Hf3TiCr2Si4 (Amm2)

Hf3TiCr2Si4 was modelled from Hf2CrSi2 (P4/mbm) by replacing 25% of the Hf by Ti in an ordered pattern.

How was it computed?
PBEsol: plane-wave DFT, gave the structure
HSE06: hybrid DFT, relaxed for itself
SevenNet-0: machine-learned potential, relaxed for itself
r2SCAN: meta-GGA DFT, relaxed for itself

Computing times, on virtual CPUs of a shared Intel Xeon server
Method | k-points | One run
PBEsol | 5×5×8 | 1.8 min on 1 CPU
r2SCAN | 5×5×8 | 2.2 min on 1 CPU
HSE06 | 5×5×8 | 2.6 min on 8 CPUs
SevenNet-0 | n/a | under 1 s on 1 CPU
One run is the wall time to compute the 10-atom cell from scratch, at fixed geometry with those k-points, plus any analysis of its bands, orbitals and charges, which differs between methods.

PBEsol: This metal's shear constants change too much with the k-mesh or smearing to give. The properties listed below are for a state with no moment on Cr. HSE06 tends to make a metal's bands too wide and its moments too large, so a GGA is often nearer to measurement. The density of states is a broadened average over interpolated bands, and can be 20% or more from the value at the Fermi level itself.

What does the calculation predict?
Formation energy (eV/atom): PBEsol gives −0.675, HSE06 gives −0.485, SevenNet-0 gives −0.683, r2SCAN gives −0.602
Volume per atom (Å³): PBEsol gives 15.21, HSE06 gives 15.43, SevenNet-0 gives 15.68, r2SCAN gives 15.46
Bulk modulus (GPa): PBEsol gives 175, SevenNet-0 gives 164
Density of states within 0.4 eV of E_F (states/eV per atom): PBEsol gives 0.57, HSE06 gives 0.31, r2SCAN gives 0.47

It has no band gap in PBEsol, and the states at the Fermi level are mainly Cr d and Hf d. It has none in HSE06 either.

What is known of its stability?
At 0 K, SevenNet-0 finds no imaginary vibration in a supercell of 80 atoms.

Where are the atoms?
Orthorhombic, Amm2 (No. 38), with a = 3.740 Å, b = 9.104 Å, c = 8.935 Å
Si 2b (1/2, 0, 0.858), 2b (1/2, 0, 0.129), 4e (1/2, 0.370, 0.008)
Cr 4e (1/2, 0.248, 0.252)
Ti 2a (0, 0, 0.672)
Hf 2a (0, 0, 0.329), 4d (0, 0.326, 0.496)